Monoclinic Pb4Zn2Se3Te3 from first principles

The starting structure is that of PbTe (Fm-3m), with 1/2 of the Te replaced by Se and 1/3 of the Pb replaced by Zn in one ordered arrangement.

Method
Structure relaxed by r2SCAN in the program VASP. Also run on that structure: the hybrid HSE06 (VASP). Relaxed separately: PBEsol (GPAW) and the machine-learned potential SevenNet-0.

Computing times, on virtual CPUs of a shared Intel Xeon server
Method | k-points | One run
r2SCAN (VASP) | 6×3×6 | not given
r2SCAN (GPAW) | 6×3×6 | 36 min on 8 CPUs
PBEsol (GPAW) | 6×3×6 | 3.9 min on 8 CPUs
revM06 (VASP) | 3×2×3 | not given
HSE06 (VASP) | 3×2×3 | not given
SevenNet-0 | n/a | under 1 s on 1 CPU
One run is the wall time to compute the 12-atom cell from scratch, at fixed geometry with those k-points, plus any analysis of its bands, orbitals and charges, which differs between methods.

A machine-learned potential finds that this structure, once disturbed, distorts and gains at least 58 meV per atom. Spin-orbit coupling is left out of the properties listed below, though the crystal holds Pb and Te.

Structure
The crystal is monoclinic, C2/m (No. 12), with a = 18.791 Å, b = 4.296 Å, c = 9.083 Å, β = 101.9°. Its sites are Zn 4i (0.1816, 0, 0.010); Se 2c (0, 0, 1/2), 4i (0.3177, 0, 0.132); Te 2a (0, 0, 0), 4i (0.6646, 0, 0.314); Pb 4i (0.1624, 0, 0.555), 4i (0.4958, 0, 0.253). Zn has 3 Se at 2.51 to 2.57 Å.

Properties
Method | Band gap (eV) | Formation energy (eV/atom) | Volume per atom (Å³)
r2SCAN | 0.68 | −0.470 | 29.90
HSE06 | 0.89 | n/a | n/a
PBEsol | 0.00 | −0.333 | 27.51
SevenNet-0 | n/a | −0.402 | 29.77

In r2SCAN the gap is indirect; the valence edge is mainly Te p, Se p and Pb s; the conduction edge is mainly Zn s and Pb p. revM06 typically makes a semiconductor's gap 1.3 eV too wide. The hybrid revM06 in the program VASP disagrees on the band gap, giving 2.29 eV.

Stability
At 0 K, SevenNet-0 finds it unstable, with imaginary vibration at the zone centre (down to 62i cm⁻¹).